Relaxed structures: Al2PAs

The amount of C in Al2PAs was varied, by putting it in place of one P atom (site 2 of 3) in cells of 48 and 24 atoms. In each cell the atoms and the lattice relaxed.

C substituting for P (site 2 of 3) in Al2PAs (Pm), 8.33% C, relaxed in r2SCAN (VASP):
48
Lattice="-6.7933 7.7997 -0.0151 -6.7933 -7.7997 -0.0151 6.8146 0 9.5981" pbc="T T T"
Al -6.825 0.013 0.012
Al -6.825 3.887 0.012
Al -6.814 -3.924 0.07
Al -0.021 0.024 0.085
As -3.459 -5.85 2.406
P -6.748 -3.951 2.445
As -3.41 -1.942 2.366
P -6.786 -0.001 2.381
As -3.393 1.95 2.388
P -6.786 3.901 2.381
As -3.41 5.842 2.366
P 0.045 0.051 2.46
Al -2.213 -3.914 3.187
Al -5.723 -1.957 3.205
Al -9.007 0.014 3.172
Al -2.183 -0.011 3.204
Al -5.706 1.95 3.19
Al -2.183 3.911 3.204
Al -5.723 5.857 3.205
Al -5.707 -5.85 3.545
As -2.326 -3.921 5.618
P -5.656 -2.008 5.567
P 1.138 -1.892 5.582
As -9.119 0.022 5.603
As -2.181 0.041 5.633
P -5.657 1.95 5.557
C 1.116 1.95 5.563
As -2.181 3.859 5.633
Al -4.748 -4.195 6.195
Al 2.045 0.296 6.21
Al -4.538 -0.025 6.31
Al -0.737 1.95 6.321
Al -4.538 3.925 6.31
Al -1.076 -5.85 6.434
Al -1.079 -1.979 6.44
Al -1.079 5.879 6.44
As -4.523 -0.001 8.744
As 2.244 0.025 8.675
P -1.063 1.95 8.741
As 2.244 3.874 8.675
P -1.091 -5.85 8.815
As 2.27 -3.899 8.759
P -1.075 -1.971 8.824
P -1.075 5.871 8.824
Al -3.34 -1.984 9.502
Al 3.453 -1.916 9.517
Al -3.306 1.95 9.533
Al 3.442 1.95 9.547

C substituting for P (site 2 of 3) in Al2PAs (Pm), 8.33% C, relaxed in PBE (GPAW):
48
Lattice="-6.8531 7.8658 -0.0156 -6.8531 -7.8658 -0.0156 6.8751 0 9.6803" pbc="T T T"
Al -6.886 0.014 0.014
Al -6.886 3.919 0.014
Al -6.878 -3.957 0.073
Al -0.025 0.024 0.089
As -3.493 -5.899 2.426
As -3.441 -1.96 2.386
P -6.844 -0.001 2.401
As -3.422 1.966 2.409
P -6.844 3.934 2.401
As -3.441 5.893 2.386
P -6.807 -3.985 2.467
P 0.046 0.052 2.482
Al -2.228 -3.949 3.214
Al -5.778 -1.974 3.233
Al -9.081 0.016 3.199
Al -2.199 -0.013 3.233
Al -5.759 1.966 3.218
Al -2.199 3.946 3.233
Al -5.778 5.907 3.233
Al -5.763 -5.899 3.574
P -5.706 -2.027 5.613
P 1.147 -1.906 5.628
P -5.708 1.966 5.603
C 1.124 1.966 5.606
As -2.348 -3.954 5.669
As -9.201 0.021 5.654
As -2.199 0.043 5.685
As -2.199 3.89 5.685
Al -4.794 -4.232 6.241
Al 2.059 0.299 6.256
Al -4.583 -0.026 6.359
Al -0.739 1.966 6.379
Al -4.583 3.959 6.359
Al -1.083 -5.899 6.491
Al -1.085 -1.996 6.499
Al -1.085 5.929 6.499
As 2.264 0.026 8.743
As 2.264 3.907 8.743
As 2.289 -3.932 8.833
As -4.564 -0.001 8.817
P -1.068 1.966 8.816
P -1.098 -5.899 8.892
P -1.08 -1.987 8.902
P -1.08 5.92 8.902
Al -3.364 -2.001 9.58
Al 3.49 -1.932 9.595
Al -3.329 1.966 9.611
Al 3.477 1.966 9.626

C substituting for P (site 2 of 3) in Al2PAs (Pm), 16.7% C, relaxed in r2SCAN (VASP):
24
Lattice="6.7898 -3.827 0.0272 -6.7898 -3.827 -0.0272 -0.0383 3.827 -9.5534" pbc="T T T"
Al -0.045 -3.823 -9.471
Al -0.045 -0.004 -9.471
As -3.453 -1.914 -7.184
As 3.28 -1.914 -7.18
P 0.007 -3.777 -7.108
P 0.007 -0.05 -7.108
Al -2.208 -3.855 -6.365
Al -2.208 0.028 -6.365
Al 1.029 1.914 -6.32
Al 1.055 -1.914 -6.002
As -2.315 -3.796 -3.951
P -5.665 -1.914 -4.005
C 1.086 -1.914 -4.003
As -2.315 -0.031 -3.951
Al 2.037 -3.57 -3.355
Al 2.037 -0.257 -3.355
Al -0.772 -1.914 -3.237
Al -1.065 -5.741 -3.141
As -4.576 -3.845 -0.931
As 2.214 -3.809 -0.904
P -1.112 -5.741 -0.77
P -1.073 -1.914 -0.819
Al -3.351 -5.741 -0.051
Al -3.339 -1.914 -0.123

C substituting for P (site 2 of 3) in Al2PAs (Pm), 16.7% C, relaxed in PBE (GPAW):
24
Lattice="6.855 -3.8554 0.0301 -6.855 -3.8554 -0.0301 -0.0425 3.8554 -9.6328" pbc="T T T"
Al -0.049 -3.853 -9.55
Al -0.049 -0.003 -9.55
P 0.002 -3.804 -7.168
As -3.493 -1.928 -7.236
As 3.302 -1.928 -7.24
P 0.002 -0.051 -7.168
Al -2.228 -3.888 -6.416
Al -2.228 0.032 -6.416
Al 1.027 1.928 -6.369
Al 1.054 -1.928 -6.053
As -2.341 -3.823 -3.978
P -5.72 -1.928 -4.04
C 1.092 -1.928 -4.04
As -2.341 -0.032 -3.978
Al 2.051 -3.595 -3.389
Al 2.051 -0.261 -3.389
Al -0.777 -1.928 -3.263
Al -1.072 -5.783 -3.166
As -4.619 -3.877 -0.945
As 2.236 -3.834 -0.915
P -1.117 -5.783 -0.775
P -1.08 -1.928 -0.828
Al -3.365 -1.928 -0.131
Al -3.373 -5.783 -0.048
